Computed properties of IrNi3Cu3Al (R3m)

The starting structure is that of Cu3Al (Fm-3m), with half of the Al replaced by Ir and half of the Cu replaced by Ni in one ordered arrangement.

The geometry is from r2SCAN (VASP, 500 eV cutoff) under symmetry constraints. Single-point runs followed with SOGGA (VASP). Values from PBEsol (Quantum ESPRESSO) and the machine-learned potential PET-OMat-S follow a separate relaxation.

Computing times, on virtual CPUs of a shared Intel Xeon server
Method | k-points | One run
r2SCAN (VASP) | 11×11×11 | not given
r2SCAN (GPAW) | 11×11×11 | 25 min on 8 CPUs
PBEsol (Quantum ESPRESSO) | 11×11×11 | not given
SOGGA (VASP) | 11×11×11 | not given
PET-OMat-S | n/a | under 1 s on 1 CPU
One run is the wall time to compute the 8-atom cell from scratch, at fixed geometry with those k-points, plus any analysis of its bands, orbitals and charges, which differs between methods.

A machine-learned potential finds that this structure, once disturbed, distorts and gains at least 47 meV per atom. The properties listed below are for a state with no moment on Ni. SOGGA is a GGA for solids, which keeps the gradient expansion to second order. The density of states is a broadened average over interpolated bands, and can be 20% or more from the value at the Fermi level itself.

Method | Formation energy (eV/atom) | Volume per atom (Å³) | Density of states at E_F (states/eV per atom)
r2SCAN | −0.062 | 11.71 | 0.75
PBEsol | −0.060 | 11.58 | 0.81
PET-OMat-S | −0.065 | 12.00 | n/a
SOGGA | n/a | n/a | 0.84

It has no band gap in r2SCAN, and the states at the Fermi level are mainly Ni d and Ir d.

At 0 K, PET-OMat-S finds almost no stiffness against one strain.

The crystal is trigonal (R3m). Its primitive cell in POSCAR format:
IrNi3Cu3Al
1.0
-4.0503 0 0
2.0252 -3.5077 0
2.0252 1.1692 6.5916
Al Ni Cu Ir
1 3 3 1
Direct
0.9979 0.4989 0.4968
0.5058 0.2529 0.7586
0.2523 0.1261 0.3784
0.756 0.378 0.1339
0.2429 0.6214 0.8643
0.7461 0.873 0.6191
0.4958 0.7479 0.2437
0.0034 0.0017 0.0051